Relaxed structures: TiSnSe4

In TiSnSe4 at 4 GPa, every Se atom was replaced by S or Te. Each began in the structure of TiSnSe4, and the atoms and the lattice relaxed at 4 GPa within its symmetry.

TiSnS4 (P2/m), at 4 GPa, relaxed in PBE+D3(BJ) (VASP):
{"group": "P2/m", "cell": {"a": 5.29, "b": 3.472, "c": 6.155, "beta": 91.01}, "sites": [["S", "2m", 0.2669, 0, 0.6533], ["S", "2n", 0.2738, 0.5, 0.1849], ["Sn", "1a", 0, 0, 0], ["Ti", "1f", 0, 0.5, 0.5]]}

TiSnTe4 (P2/m), at 4 GPa, relaxed in PBE+D3(BJ) (VASP):
{"group": "P2/m", "cell": {"a": 5.961, "b": 3.718, "c": 7.152, "beta": 93.36}, "sites": [["Sn", "1a", 0, 0, 0], ["Te", "2m", 0.276, 0, 0.3545], ["Te", "2n", 0.2902, 0.5, 0.809], ["Ti", "1f", 0, 0.5, 0.5]]}
